Relaxed structures: AlInN2

Biaxial strain was applied to AlInN2 in the (0001) plane. Positive strain is tensile. Indices refer to the conventional cell of the ordered crystal (R3m). On the cubic axes of the simpler crystal in which In and Al aren't told apart, (0001) is of the type {111}. The atoms and the rest of the lattice relaxed, so that the only stress is the imposed one.

AlInN2 (R3m), +2% biaxial strain in the (0001) plane, relaxed in PBEsol (VASP):
{"group": "R3m", "cell": {"a": 3.367, "c": 16.227}, "sites": [["Al", "3a", 0, 0, 0.0004], ["In", "3a", 0, 0, 0.4999], ["N", "3a", 0, 0, 0.1154], ["N", "3a", 0, 0, 0.6343]]}

AlInN2 (R3m), +2% biaxial strain in the (0001) plane, other dimensions held, relaxed in PBEsol (VASP):
{"group": "R3m", "cell": {"a": 3.367, "c": 16.393}, "sites": [["Al", "3a", 0, 0, 0.0007], ["In", "3a", 0, 0, 0.5002], ["N", "3a", 0, 0, 0.1151], ["N", "3a", 0, 0, 0.634]]}
